Relaxed structures: CdRuNi2C

A uniaxial stress strained CdRuNi2C along [100]. Positive strain is tensile. The atoms and the rest of the lattice relaxed, so that the only stress is the imposed one.

CdRuNi2C (P4/mmm), relaxed in r2SCAN+rVV10:
{"group": "P4/mmm", "cell": {"a": 3.874, "c": 3.961}, "sites": [["C", "1d", 0.5, 0.5, 0.5], ["Cd", "1a", 0, 0, 0], ["Ni", "2e", 0, 0.5, 0.5], ["Ru", "1c", 0.5, 0.5, 0]]}

CdRuNi2C (P4/mmm), +1.5% uniaxial strain along [100], relaxed in r2SCAN:
{"group": "Pmmm", "cell": {"a": 3.863, "b": 3.946, "c": 3.962}, "sites": [["C", "1h", 0.5, 0.5, 0.5], ["Cd", "1a", 0, 0, 0], ["Ni", "1d", 0.5, 0, 0.5], ["Ni", "1g", 0, 0.5, 0.5], ["Ru", "1f", 0.5, 0.5, 0]]}

CdRuNi2C (P4/mmm), +1.5% uniaxial strain along [100], relaxed in PBEsol:
{"group": "Pmmm", "cell": {"a": 3.841, "b": 3.923, "c": 3.946}, "sites": [["C", "1h", 0.5, 0.5, 0.5], ["Cd", "1a", 0, 0, 0], ["Ni", "1d", 0.5, 0, 0.5], ["Ni", "1g", 0, 0.5, 0.5], ["Ru", "1f", 0.5, 0.5, 0]]}

CdRuNi2C (P4/mmm), +1.5% uniaxial strain along [100], relaxed in r2SCAN+rVV10:
{"group": "Pmmm", "cell": {"a": 3.85, "b": 3.932, "c": 3.953}, "sites": [["C", "1h", 0.5, 0.5, 0.5], ["Cd", "1a", 0, 0, 0], ["Ni", "1d", 0.5, 0, 0.5], ["Ni", "1g", 0, 0.5, 0.5], ["Ru", "1f", 0.5, 0.5, 0]]}

CdRuNi2C (P4/mmm), +1.5% uniaxial strain along [100], relaxed in HSE06:
{"group": "Pmmm", "cell": {"a": 3.882, "b": 3.902, "c": 3.964}, "sites": [["C", "1h", 0.5, 0.5, 0.5], ["Cd", "1a", 0, 0, 0], ["Ni", "1f", 0.5, 0.5, 0], ["Ni", "1g", 0, 0.5, 0.5], ["Ru", "1d", 0.5, 0, 0.5]]}

CdRuNi2C (P4/mmm), +3% uniaxial strain along [100], relaxed in r2SCAN:
{"group": "Pmmm", "cell": {"a": 3.84, "b": 3.954, "c": 4.005}, "sites": [["C", "1h", 0.5, 0.5, 0.5], ["Cd", "1a", 0, 0, 0], ["Ni", "1f", 0.5, 0.5, 0], ["Ni", "1g", 0, 0.5, 0.5], ["Ru", "1d", 0.5, 0, 0.5]]}

CdRuNi2C (P4/mmm), +3% uniaxial strain along [100], relaxed in PBEsol:
{"group": "Pmmm", "cell": {"a": 3.819, "b": 3.939, "c": 3.981}, "sites": [["C", "1h", 0.5, 0.5, 0.5], ["Cd", "1a", 0, 0, 0], ["Ni", "1f", 0.5, 0.5, 0], ["Ni", "1g", 0, 0.5, 0.5], ["Ru", "1d", 0.5, 0, 0.5]]}

CdRuNi2C (P4/mmm), +3% uniaxial strain along [100], relaxed in r2SCAN+rVV10:
{"group": "Pmmm", "cell": {"a": 3.827, "b": 3.945, "c": 3.99}, "sites": [["C", "1h", 0.5, 0.5, 0.5], ["Cd", "1a", 0, 0, 0], ["Ni", "1f", 0.5, 0.5, 0], ["Ni", "1g", 0, 0.5, 0.5], ["Ru", "1d", 0.5, 0, 0.5]]}

CdRuNi2C (P4/mmm), +3% uniaxial strain along [100], relaxed in HSE06:
{"group": "Pmmm", "cell": {"a": 3.861, "b": 3.896, "c": 4.022}, "sites": [["C", "1h", 0.5, 0.5, 0.5], ["Cd", "1a", 0, 0, 0], ["Ni", "1f", 0.5, 0.5, 0], ["Ni", "1g", 0, 0.5, 0.5], ["Ru", "1d", 0.5, 0, 0.5]]}

CdRuNi2C (P4/mmm), +4.5% uniaxial strain along [100], relaxed in r2SCAN:
{"group": "Pmmm", "cell": {"a": 3.819, "b": 3.947, "c": 4.063}, "sites": [["C", "1h", 0.5, 0.5, 0.5], ["Cd", "1a", 0, 0, 0], ["Ni", "1f", 0.5, 0.5, 0], ["Ni", "1g", 0, 0.5, 0.5], ["Ru", "1d", 0.5, 0, 0.5]]}

CdRuNi2C (P4/mmm), +4.5% uniaxial strain along [100], relaxed in PBEsol:
{"group": "Pmmm", "cell": {"a": 3.798, "b": 3.932, "c": 4.039}, "sites": [["C", "1h", 0.5, 0.5, 0.5], ["Cd", "1a", 0, 0, 0], ["Ni", "1f", 0.5, 0.5, 0], ["Ni", "1g", 0, 0.5, 0.5], ["Ru", "1d", 0.5, 0, 0.5]]}

CdRuNi2C (P4/mmm), +4.5% uniaxial strain along [100], relaxed in r2SCAN+rVV10:
{"group": "Pmmm", "cell": {"a": 3.805, "b": 3.938, "c": 4.048}, "sites": [["C", "1h", 0.5, 0.5, 0.5], ["Cd", "1a", 0, 0, 0], ["Ni", "1f", 0.5, 0.5, 0], ["Ni", "1g", 0, 0.5, 0.5], ["Ru", "1d", 0.5, 0, 0.5]]}

CdRuNi2C (P4/mmm), +4.5% uniaxial strain along [100], relaxed in HSE06:
{"group": "Pmmm", "cell": {"a": 3.841, "b": 3.89, "c": 4.081}, "sites": [["C", "1h", 0.5, 0.5, 0.5], ["Cd", "1a", 0, 0, 0], ["Ni", "1f", 0.5, 0.5, 0], ["Ni", "1g", 0, 0.5, 0.5], ["Ru", "1d", 0.5, 0, 0.5]]}

CdRuNi2C (P4/mmm), +4.5% uniaxial strain along [100], other dimensions held, relaxed in r2SCAN:
{"group": "Pmmm", "cell": {"a": 3.888, "b": 3.97, "c": 4.063}, "sites": [["C", "1h", 0.5, 0.5, 0.5], ["Cd", "1a", 0, 0, 0], ["Ni", "1f", 0.5, 0.5, 0], ["Ni", "1g", 0, 0.5, 0.5], ["Ru", "1d", 0.5, 0, 0.5]]}

CdRuNi2C (P4/mmm), +4.5% uniaxial strain along [100], other dimensions held, relaxed in PBEsol:
{"group": "Pmmm", "cell": {"a": 3.865, "b": 3.954, "c": 4.039}, "sites": [["C", "1h", 0.5, 0.5, 0.5], ["Cd", "1a", 0, 0, 0], ["Ni", "1f", 0.5, 0.5, 0], ["Ni", "1g", 0, 0.5, 0.5], ["Ru", "1d", 0.5, 0, 0.5]]}

CdRuNi2C (P4/mmm), +4.5% uniaxial strain along [100], other dimensions held, relaxed in r2SCAN+rVV10:
{"group": "Pmmm", "cell": {"a": 3.874, "b": 3.961, "c": 4.048}, "sites": [["C", "1h", 0.5, 0.5, 0.5], ["Cd", "1a", 0, 0, 0], ["Ni", "1f", 0.5, 0.5, 0], ["Ni", "1g", 0, 0.5, 0.5], ["Ru", "1d", 0.5, 0, 0.5]]}

CdRuNi2C (P4/mmm), +4.5% uniaxial strain along [100], other dimensions held, relaxed in HSE06:
{"group": "Pmmm", "cell": {"a": 3.905, "b": 3.91, "c": 4.081}, "sites": [["C", "1h", 0.5, 0.5, 0.5], ["Cd", "1a", 0, 0, 0], ["Ni", "1f", 0.5, 0.5, 0], ["Ni", "1g", 0, 0.5, 0.5], ["Ru", "1d", 0.5, 0, 0.5]]}
